Relaxed structures: Zr3Si5C8

In Zr3Si5C8, one C atom in 24 (site 5 of 8) was replaced by B, Ge or As. All runs used one cell of 48 atoms, in which the atoms and the lattice relaxed.

Zr3Si5C8 (P3m1), relaxed in r2SCAN+D3(BJ):
{"group": "P3m1", "cell": {"a": 3.238, "c": 21.862}, "sites": [["C", "1a", 0, 0, 0.2525], ["C", "1a", 0, 0, 0.5086], ["C", "1a", 0, 0, 0.7344], ["C", "1a", 0, 0, 0.9929], ["C", "1b", "1/3", "2/3", 0.1396], ["C", "1b", "1/3", "2/3", 0.6221], ["C", "1c", "2/3", "1/3", 0.3635], ["C", "1c", "2/3", "1/3", 0.8808], ["Si", "1a", 0, 0, 0.165], ["Si", "1a", 0, 0, 0.6486], ["Si", "1a", 0, 0, 0.9065], ["Si", "1b", "1/3", "2/3", 0.5345], ["Si", "1c", "2/3", "1/3", 0.2791], ["Zr", "1a", 0, 0, 0.4054], ["Zr", "1b", "1/3", "2/3", 0.0368], ["Zr", "1c", "2/3", "1/3", 0.7778]]}

Zr3Si5C8 (P3m1), relaxed in HSEsol:
{"group": "P3m1", "cell": {"a": 3.231, "c": 21.751}, "sites": [["C", "1a", 0, 0, 0.2526], ["C", "1a", 0, 0, 0.5083], ["C", "1a", 0, 0, 0.7348], ["C", "1a", 0, 0, 0.9933], ["C", "1b", "1/3", "2/3", 0.1394], ["C", "1b", "1/3", "2/3", 0.6221], ["C", "1c", "2/3", "1/3", 0.364], ["C", "1c", "2/3", "1/3", 0.8806], ["Si", "1a", 0, 0, 0.1649], ["Si", "1a", 0, 0, 0.6485], ["Si", "1a", 0, 0, 0.9065], ["Si", "1b", "1/3", "2/3", 0.5344], ["Si", "1c", "2/3", "1/3", 0.2791], ["Zr", "1a", 0, 0, 0.4052], ["Zr", "1b", "1/3", "2/3", 0.0366], ["Zr", "1c", "2/3", "1/3", 0.7777]]}

B substituting for C (site 5 of 8) in Zr3Si5C8 (P3m1), 1 in 24, spin-polarized, relaxed in r2SCAN:
{"group": "P31m", "cell": {"a": 5.66, "c": 21.869}, "sites": [["B", "1a", 0, 0, 0.1432], ["C", "1a", 0, 0, 0.6221], ["C", "2b", "1/3", "2/3", 0.1397], ["C", "2b", "1/3", "2/3", 0.6221], ["C", "3c", 0, 0.3328, 0.3637], ["C", "3c", 0, 0.3335, 0.8807], ["C", "3c", 0, 0.6658, 0.2527], ["C", "3c", 0, 0.6667, 0.5083], ["C", "3c", 0, 0.6667, 0.7347], ["C", "3c", 0, 0.6675, 0.9932], ["Si", "1a", 0, 0, 0.5343], ["Si", "2b", "1/3", "2/3", 0.5343], ["Si", "3c", 0, 0.3324, 0.2791], ["Si", "3c", 0, 0.6495, 0.164], ["Si", "3c", 0, 0.6667, 0.6487], ["Si", "3c", 0, 0.6669, 0.9066], ["Zr", "1a", 0, 0, 0.0367], ["Zr", "2b", "1/3", "2/3", 0.0368], ["Zr", "3c", 0, 0.3334, 0.7775], ["Zr", "3c", 0, 0.6664, 0.4049]]}

B substituting for C (site 5 of 8) in Zr3Si5C8 (P3m1), 1 in 24, spin-polarized, relaxed in PBEsol:
{"group": "P31m", "cell": {"a": 5.634, "c": 21.814}, "sites": [["B", "1a", 0, 0, 0.1433], ["C", "1a", 0, 0, 0.6221], ["C", "2b", "1/3", "2/3", 0.1396], ["C", "2b", "1/3", "2/3", 0.6221], ["C", "3c", 0, 0.3329, 0.3638], ["C", "3c", 0, 0.3335, 0.8806], ["C", "3c", 0, 0.6658, 0.2527], ["C", "3c", 0, 0.6667, 0.5083], ["C", "3c", 0, 0.6667, 0.7348], ["C", "3c", 0, 0.6676, 0.9932], ["Si", "1a", 0, 0, 0.534], ["Si", "2b", "1/3", "2/3", 0.534], ["Si", "3c", 0, 0.3322, 0.2788], ["Si", "3c", 0, 0.6494, 0.1636], ["Si", "3c", 0, 0.6667, 0.6484], ["Si", "3c", 0, 0.667, 0.9062], ["Zr", "1a", 0, 0, 0.0372], ["Zr", "2b", "1/3", "2/3", 0.0372], ["Zr", "3c", 0, 0.3334, 0.7779], ["Zr", "3c", 0, 0.6664, 0.4053]]}

B substituting for C (site 5 of 8) in Zr3Si5C8 (P3m1), 1 in 24, spin-polarized, relaxed in r2SCAN+D3(BJ):
{"group": "P31m", "cell": {"a": 5.638, "c": 21.802}, "sites": [["B", "1a", 0, 0, 0.1434], ["C", "1a", 0, 0, 0.622], ["C", "2b", "1/3", "2/3", 0.1397], ["C", "2b", "1/3", "2/3", 0.6221], ["C", "3c", 0, 0.3329, 0.3636], ["C", "3c", 0, 0.3335, 0.8808], ["C", "3c", 0, 0.6658, 0.2527], ["C", "3c", 0, 0.6667, 0.5084], ["C", "3c", 0, 0.6667, 0.7346], ["C", "3c", 0, 0.6677, 0.9931], ["Si", "1a", 0, 0, 0.5343], ["Si", "2b", "1/3", "2/3", 0.5343], ["Si", "3c", 0, 0.3324, 0.2789], ["Si", "3c", 0, 0.6495, 0.164], ["Si", "3c", 0, 0.6667, 0.6486], ["Si", "3c", 0, 0.667, 0.9065], ["Zr", "1a", 0, 0, 0.037], ["Zr", "2b", "1/3", "2/3", 0.037], ["Zr", "3c", 0, 0.3334, 0.7776], ["Zr", "3c", 0, 0.6664, 0.405]]}

B substituting for C (site 5 of 8) in Zr3Si5C8 (P3m1), 1 in 24, spin-polarized, relaxed in HSEsol:
{"group": "P31m", "cell": {"a": 5.626, "c": 21.687}, "sites": [["B", "1a", 0, 0, 0.1434], ["C", "1a", 0, 0, 0.6221], ["C", "2b", "1/3", "2/3", 0.1394], ["C", "2b", "1/3", "2/3", 0.6221], ["C", "3c", 0, 0.3328, 0.3641], ["C", "3c", 0, 0.3335, 0.8805], ["C", "3c", 0, 0.6657, 0.2527], ["C", "3c", 0, 0.6667, 0.5081], ["C", "3c", 0, 0.6667, 0.735], ["C", "3c", 0, 0.6679, 0.9936], ["Si", "1a", 0, 0, 0.5341], ["Si", "2b", "1/3", "2/3", 0.5341], ["Si", "3c", 0, 0.3323, 0.279], ["Si", "3c", 0, 0.6487, 0.1639], ["Si", "3c", 0, 0.6667, 0.6485], ["Si", "3c", 0, 0.667, 0.9065], ["Zr", "1a", 0, 0, 0.0369], ["Zr", "2b", "1/3", "2/3", 0.0368], ["Zr", "3c", 0, 0.3334, 0.7775], ["Zr", "3c", 0, 0.6664, 0.4048]]}

Ge substituting for C (site 5 of 8) in Zr3Si5C8 (P3m1), 1 in 24, relaxed in r2SCAN:
{"group": "P31m", "cell": {"a": 5.681, "c": 22.095}, "sites": [["C", "1a", 0, 0, 0.6225], ["C", "2b", "1/3", "2/3", 0.1462], ["C", "2b", "1/3", "2/3", 0.6224], ["C", "3c", 0, 0.3266, 0.8782], ["C", "3c", 0, 0.3328, 0.3673], ["C", "3c", 0, 0.6279, 0.9888], ["C", "3c", 0, 0.6665, 0.7339], ["C", "3c", 0, 0.6667, 0.5099], ["C", "3c", 0, 0.6667, 0.2572], ["Ge", "1a", 0, 0, 0.1212], ["Si", "1a", 0, 0, 0.5355], ["Si", "2b", "1/3", "2/3", 0.5355], ["Si", "3c", 0, 0.3323, 0.2836], ["Si", "3c", 0, 0.6289, 0.1707], ["Si", "3c", 0, 0.6531, 0.9038], ["Si", "3c", 0, 0.6665, 0.6487], ["Zr", "1a", 0, 0, 0.001], ["Zr", "2b", "1/3", "2/3", 0.0393], ["Zr", "3c", 0, 0.3324, 0.7761], ["Zr", "3c", 0, 0.6663, 0.4076]]}

Ge substituting for C (site 5 of 8) in Zr3Si5C8 (P3m1), 1 in 24, relaxed in PBEsol:
{"group": "P31m", "cell": {"a": 5.65, "c": 22.042}, "sites": [["C", "1a", 0, 0, 0.6227], ["C", "2b", "1/3", "2/3", 0.1463], ["C", "2b", "1/3", "2/3", 0.6226], ["C", "3c", 0, 0.3247, 0.8785], ["C", "3c", 0, 0.333, 0.3675], ["C", "3c", 0, 0.6237, 0.9887], ["C", "3c", 0, 0.6666, 0.7341], ["C", "3c", 0, 0.6667, 0.5101], ["C", "3c", 0, 0.6675, 0.2573], ["Ge", "1a", 0, 0, 0.1181], ["Si", "1a", 0, 0, 0.5355], ["Si", "2b", "1/3", "2/3", 0.5355], ["Si", "3c", 0, 0.3324, 0.2835], ["Si", "3c", 0, 0.6302, 0.1706], ["Si", "3c", 0, 0.6518, 0.9035], ["Si", "3c", 0, 0.6665, 0.6486], ["Zr", "1a", 0, 0, 0.9974], ["Zr", "2b", "1/3", "2/3", 0.04], ["Zr", "3c", 0, 0.3324, 0.7767], ["Zr", "3c", 0, 0.6664, 0.4082]]}

Ge substituting for C (site 5 of 8) in Zr3Si5C8 (P3m1), 1 in 24, relaxed in r2SCAN+D3(BJ):
{"group": "P31m", "cell": {"a": 5.658, "c": 22.027}, "sites": [["C", "1a", 0, 0, 0.6225], ["C", "2b", "1/3", "2/3", 0.1463], ["C", "2b", "1/3", "2/3", 0.6224], ["C", "3c", 0, 0.3261, 0.8783], ["C", "3c", 0, 0.3329, 0.3672], ["C", "3c", 0, 0.6269, 0.9887], ["C", "3c", 0, 0.6665, 0.7338], ["C", "3c", 0, 0.6667, 0.51], ["C", "3c", 0, 0.667, 0.2572], ["Ge", "1a", 0, 0, 0.1207], ["Si", "1a", 0, 0, 0.5356], ["Si", "2b", "1/3", "2/3", 0.5356], ["Si", "3c", 0, 0.3323, 0.2834], ["Si", "3c", 0, 0.6294, 0.1707], ["Si", "3c", 0, 0.6527, 0.9038], ["Si", "3c", 0, 0.6665, 0.6486], ["Zr", "1a", 0, 0, 0.0005], ["Zr", "2b", "1/3", "2/3", 0.0396], ["Zr", "3c", 0, 0.3324, 0.7762], ["Zr", "3c", 0, 0.6664, 0.4077]]}

Ge substituting for C (site 5 of 8) in Zr3Si5C8 (P3m1), 1 in 24, relaxed in HSEsol:
{"group": "P31m", "cell": {"a": 5.645, "c": 21.906}, "sites": [["C", "1a", 0, 0, 0.6226], ["C", "2b", "1/3", "2/3", 0.146], ["C", "2b", "1/3", "2/3", 0.6226], ["C", "3c", 0, 0.3252, 0.8783], ["C", "3c", 0, 0.3328, 0.3677], ["C", "3c", 0, 0.6263, 0.9891], ["C", "3c", 0, 0.6666, 0.7344], ["C", "3c", 0, 0.6667, 0.5098], ["C", "3c", 0, 0.667, 0.2573], ["Ge", "1a", 0, 0, 0.12], ["Si", "1a", 0, 0, 0.5355], ["Si", "2b", "1/3", "2/3", 0.5355], ["Si", "3c", 0, 0.3324, 0.2834], ["Si", "3c", 0, 0.6296, 0.1705], ["Si", "3c", 0, 0.6514, 0.9039], ["Si", "3c", 0, 0.6665, 0.6486], ["Zr", "1a", 0, 0, 0.9985], ["Zr", "2b", "1/3", "2/3", 0.0397], ["Zr", "3c", 0, 0.3323, 0.7762], ["Zr", "3c", 0, 0.6664, 0.4075]]}

As substituting for C (site 5 of 8) in Zr3Si5C8 (P3m1), 1 in 24, spin-polarized, relaxed in r2SCAN:
{"group": "P31m", "cell": {"a": 5.676, "c": 22.17}, "sites": [["As", "1a", 0, 0, 0.1271], ["C", "1a", 0, 0, 0.6221], ["C", "2b", "1/3", "2/3", 0.1455], ["C", "2b", "1/3", "2/3", 0.6221], ["C", "3c", 0, 0.3282, 0.877], ["C", "3c", 0, 0.3324, 0.3677], ["C", "3c", 0, 0.6333, 0.9875], ["C", "3c", 0, 0.6658, 0.2576], ["C", "3c", 0, 0.6664, 0.7332], ["C", "3c", 0, 0.6667, 0.5098], ["Si", "1a", 0, 0, 0.5357], ["Si", "2b", "1/3", "2/3", 0.5357], ["Si", "3c", 0, 0.3323, 0.2846], ["Si", "3c", 0, 0.6239, 0.172], ["Si", "3c", 0, 0.6561, 0.9027], ["Si", "3c", 0, 0.6665, 0.6486], ["Zr", "1a", 0, 0, 0.0063], ["Zr", "2b", "1/3", "2/3", 0.0366], ["Zr", "3c", 0, 0.3327, 0.7754], ["Zr", "3c", 0, 0.6662, 0.4083]]}

As substituting for C (site 5 of 8) in Zr3Si5C8 (P3m1), 1 in 24, spin-polarized, relaxed in PBEsol:
{"group": "P31m", "cell": {"a": 5.649, "c": 22.073}, "sites": [["As", "1a", 0, 0, 0.122], ["C", "1a", 0, 0, 0.6225], ["C", "2b", "1/3", "2/3", 0.1453], ["C", "2b", "1/3", "2/3", 0.6225], ["C", "3c", 0, 0.3252, 0.8786], ["C", "3c", 0, 0.3329, 0.3674], ["C", "3c", 0, 0.6256, 0.9885], ["C", "3c", 0, 0.6663, 0.7339], ["C", "3c", 0, 0.6667, 0.5101], ["C", "3c", 0, 0.6673, 0.257], ["Si", "1a", 0, 0, 0.5355], ["Si", "2b", "1/3", "2/3", 0.5355], ["Si", "3c", 0, 0.3324, 0.2839], ["Si", "3c", 0, 0.6263, 0.1712], ["Si", "3c", 0, 0.6526, 0.9032], ["Si", "3c", 0, 0.6665, 0.6486], ["Zr", "1a", 0, 0, 0.9983], ["Zr", "2b", "1/3", "2/3", 0.0384], ["Zr", "3c", 0, 0.3324, 0.7764], ["Zr", "3c", 0, 0.6664, 0.4085]]}

As substituting for C (site 5 of 8) in Zr3Si5C8 (P3m1), 1 in 24, spin-polarized, relaxed in r2SCAN+D3(BJ):
{"group": "P31m", "cell": {"a": 5.654, "c": 22.098}, "sites": [["As", "1a", 0, 0, 0.1265], ["C", "1a", 0, 0, 0.6222], ["C", "2b", "1/3", "2/3", 0.1456], ["C", "2b", "1/3", "2/3", 0.6221], ["C", "3c", 0, 0.3277, 0.8772], ["C", "3c", 0, 0.3324, 0.3675], ["C", "3c", 0, 0.6319, 0.9875], ["C", "3c", 0, 0.6661, 0.2575], ["C", "3c", 0, 0.6664, 0.7332], ["C", "3c", 0, 0.6667, 0.51], ["Si", "1a", 0, 0, 0.5357], ["Si", "2b", "1/3", "2/3", 0.5357], ["Si", "3c", 0, 0.3323, 0.2844], ["Si", "3c", 0, 0.6243, 0.1719], ["Si", "3c", 0, 0.6557, 0.9028], ["Si", "3c", 0, 0.6665, 0.6485], ["Zr", "1a", 0, 0, 0.0055], ["Zr", "2b", "1/3", "2/3", 0.037], ["Zr", "3c", 0, 0.3327, 0.7756], ["Zr", "3c", 0, 0.6662, 0.4084]]}
